CuNi2AgAl4 (P4/mmm)

CuNi2AgAl4 was derived from RuNi2AgAl4 (P4/mmm; itself made from RuNiAl2 by substitution) by replacing Ru by Cu.

The geometry is from LDA (VASP, 500 eV cutoff) under symmetry constraints. Values from the machine-learned potential PET-OMat-S follow a separate relaxation.

Computing times, on virtual CPUs of a shared server
Method | k-points | One run
LDA (VASP) | 9×9×6 | 97 s on 1 CPU
revTPSS (VASP) | 9×9×6 | 7.4 min on 2 CPUs
PET-OMat-S | n/a | under 1 s on 1 CPU
One run is the wall time to compute the 8-atom cell from scratch, at fixed geometry with those k-points, plus any analysis of its bands, orbitals and charges, which differs between methods.

The density of states is a broadened average over interpolated bands, and can be 20% or more from the value at the Fermi level itself. The properties listed below are for a state with no moment on Ni.

data_CuNi2AgAl4
_symmetry_space_group_name_H-M 'P4/mmm'
_symmetry_Int_Tables_number 123
_cell_length_a 4.141
_cell_length_b 4.141
_cell_length_c 5.9
_cell_angle_alpha 90
_cell_angle_beta 90
_cell_angle_gamma 90
loop_
_atom_site_label
_atom_site_fract_x
_atom_site_fract_y
_atom_site_fract_z
Al1 0 0.5 0.2623
Ni1 0 0 0
Ni2 0.5 0.5 0.5
Cu1 0 0 0.5
Ag1 0.5 0.5 0

At 0 K, PET-OMat-S finds no imaginary vibration in a supercell of 64 atoms.

Formation energy (eV/atom): LDA gives −0.395, PET-OMat-S gives −0.347
Volume per atom (Å³): LDA gives 12.65, PET-OMat-S gives 13.32
Bulk modulus (GPa): PET-OMat-S gives 133
Density of states at E_F (states/eV per atom): LDA gives 0.22

It has no band gap in LDA.